Relaxed structures: Ga2SbAs

In Ga2SbAs, every Ga atom was replaced by Al or In. Each began in the structure of Ga2SbAs, and the atoms and the lattice relaxed within its symmetry.

Ga2SbAs (P-4m2), relaxed in PBEsol (CP2K):
{"group": "P-4m2", "cell": {"a": 4.202, "c": 5.942}, "sites": [["As", "1a", 0, 0, 0], ["Ga", "2g", 0, 0.5, 0.2336], ["Sb", "1c", 0.5, 0.5, 0.5]]}

Al2SbAs (P-4m2), relaxed in PBEsol (CP2K):
{"group": "P-4m2", "cell": {"a": 4.226, "c": 5.974}, "sites": [["Al", "2g", 0, 0.5, 0.2313], ["As", "1a", 0, 0, 0], ["Sb", "1c", 0.5, 0.5, 0.5]]}

In2SbAs (P-4m2), relaxed in PBEsol (CP2K):
{"group": "P-4m2", "cell": {"a": 4.499, "c": 6.355}, "sites": [["As", "1a", 0, 0, 0], ["In", "2g", 0, 0.5, 0.2332], ["Sb", "1c", 0.5, 0.5, 0.5]]}

In2SbAs (P-4m2), held on the lattice of Ga2SbAs, relaxed in PBE (VASP):
{"group": "P-4m2", "cell": {"a": 4.234, "c": 5.983}, "sites": [["As", "1a", 0, 0, 0], ["In", "2g", 0, 0.5, 0.2317], ["Sb", "1c", 0.5, 0.5, 0.5]]}

In2SbAs (P-4m2), held on the lattice of Ga2SbAs, relaxed in PBEsol (CP2K):
{"group": "P-4m2", "cell": {"a": 4.202, "c": 5.942}, "sites": [["As", "1a", 0, 0, 0], ["In", "2g", 0, 0.5, 0.2312], ["Sb", "1c", 0.5, 0.5, 0.5]]}
